Crystal record: LiAgSe (P21)

The starting structure is that of Ag2Se (P2_12_12_1), with half of the Ag replaced by Li in one ordered arrangement.

Method
Structure relaxed by PBEsol in the program GPAW. Relaxed separately: the machine-learned potential PET-OMat-S.

Computing times, on virtual CPUs of a shared server
Method | k-points | One run
PBEsol (GPAW) | 7×4×4 | 1.9 min on 4 CPUs
PET-OMat-S | n/a | under 1 s on 1 CPU
One run is the wall time to compute the 12-atom cell from scratch, at fixed geometry with those k-points, plus any analysis of its bands, orbitals and charges, which differs between methods.

Structure
The crystal is monoclinic (P21). Its primitive cell in fractional coordinates:
a, b, c = 4.113, 7.873, 6.76 Å; α, β, γ = 90°, 91.55°, 90°
Li 0.8107 0.1431 0.2199
Li 0.1893 0.6431 0.7801
Li 0.8172 0.9454 0.6053
Li 0.1828 0.4454 0.3947
Se 0.6787 0.6295 0.5085
Se 0.8461 0.8657 0.9894
Se 0.1539 0.3657 0.0106
Se 0.3213 0.1295 0.4915
Ag 0.3512 0.063 0.8827
Ag 0.6488 0.563 0.1173
Ag 0.6844 0.3532 0.7302
Ag 0.3156 0.8532 0.2698

Properties
Formation energy (eV/atom): PBEsol gives −0.611, PET-OMat-S gives −0.633
Volume per atom (Å³): PBEsol gives 18.24, PET-OMat-S gives 19.23
Bulk modulus (GPa): PBEsol gives 48, PET-OMat-S gives 35
Highest TO phonon at Γ (cm⁻¹): PBEsol gives 347, PET-OMat-S gives 321

It has no band gap in PBEsol.

Stability
At 0 K, PBEsol finds no imaginary vibration at the zone centre.